Relaxed structures: FeCu3C6N6

Biaxial strain was applied to FeCu3C6N6 in the (11-20) plane. Positive strain is tensile. The atoms and the rest of the lattice relaxed, so that the only stress is the imposed one.

FeCu3C6N6 (P-31m), spin-polarized, relaxed in PBEsol (VASP) (doubtful):
{"group": "P-31m", "cell": {"a": 6.533, "c": 6.955}, "sites": [["C", "6k", 0, 0.2225, 0.3335], ["Cu", "3f", 0, 0.5, 0], ["Fe", "1b", 0, 0, 0.5], ["N", "6k", 0, 0.3463, 0.2111]]}

FeCu3C6N6 (P-31m), spin-polarized, relaxed in r2SCAN (VASP) (doubtful: the cells may be in different spin or electronic states, so their differences needn't come from the stated change):
{"group": "P-31m", "cell": {"a": 6.4, "c": 7.126}, "sites": [["C", "6k", 0, 0.2291, 0.3351], ["Cu", "3f", 0, 0.5, 0], ["Fe", "1b", 0, 0, 0.5], ["N", "6k", 0, 0.3515, 0.2134]]}

FeCu3C6N6 (P-31m), -0.5% biaxial strain in the (11-20) plane, spin-polarized, relaxed in PBEsol (VASP):
{"group": "C2/m", "cell": {"a": 6.657, "b": 11.296, "c": 6.902, "beta": 90.52}, "sites": [["C", "4i", 0.2198, 0, 0.6677], ["C", "8j", 0.1091, 0.1114, 0.3333], ["Cu", "2b", 0, 0.5, 0], ["Cu", "4e", 0.25, 0.25, 0], ["Fe", "2c", 0, 0, 0.5], ["N", "4i", 0.1562, 0.5, 0.2102], ["N", "8j", 0.1709, 0.1735, 0.211]]}

FeCu3C6N6 (P-31m), -1% biaxial strain in the (11-20) plane, spin-polarized, relaxed in PBEsol (VASP):
{"group": "C2/m", "cell": {"a": 6.762, "b": 11.239, "c": 6.867, "beta": 91.04}, "sites": [["C", "4i", 0.2178, 0, 0.6687], ["C", "8j", 0.1073, 0.1119, 0.3332], ["Cu", "2b", 0, 0.5, 0], ["Cu", "4e", 0.25, 0.25, 0], ["Fe", "2c", 0, 0, 0.5], ["N", "4i", 0.1582, 0.5, 0.2093], ["N", "8j", 0.169, 0.1741, 0.2111]]}

FeCu3C6N6 (P-31m), -1.5% biaxial strain in the (11-20) plane, spin-polarized, relaxed in PBEsol (VASP) (doubtful):
{"group": "C2/m", "cell": {"a": 6.864, "b": 11.182, "c": 6.832, "beta": 91.55}, "sites": [["C", "4i", 0.2157, 0, 0.6698], ["C", "8j", 0.1057, 0.1124, 0.3332], ["Cu", "2b", 0, 0.5, 0], ["Cu", "4e", 0.25, 0.25, 0], ["Fe", "2c", 0, 0, 0.5], ["N", "4i", 0.1603, 0.5, 0.2083], ["N", "8j", 0.1672, 0.1747, 0.2112]]}

FeCu3C6N6 (P-31m), -1.5% biaxial strain in the (11-20) plane, spin-polarized, relaxed in r2SCAN (VASP) (doubtful: the cells may be in different spin or electronic states, so their differences needn't come from the stated change):
{"group": "C2/m", "cell": {"a": 6.769, "b": 10.913, "c": 7.021, "beta": 91.82}, "sites": [["C", "4i", 0.2226, 0, 0.6677], ["C", "8j", 0.1086, 0.1155, 0.3338], ["Cu", "2b", 0, 0.5, 0], ["Cu", "4e", 0.25, 0.25, 0], ["Fe", "2c", 0, 0, 0.5], ["N", "4i", 0.155, 0.5, 0.2114], ["N", "8j", 0.1687, 0.177, 0.2126]]}

FeCu3C6N6 (P-31m), -1.5% biaxial strain in the (11-20) plane, other dimensions held, spin-polarized, relaxed in PBEsol (VASP):
{"group": "C2/m", "cell": {"a": 6.555, "b": 11.182, "c": 6.833, "beta": 90.0}, "sites": [["C", "4i", 0.2204, 0, 0.6669], ["C", "8j", 0.1135, 0.1127, 0.3376], ["Cu", "2b", 0, 0.5, 0], ["Cu", "4e", 0.25, 0.25, 0], ["Fe", "2c", 0, 0, 0.5], ["N", "4i", 0.1522, 0.5, 0.2128], ["N", "8j", 0.1788, 0.1775, 0.2182]]}
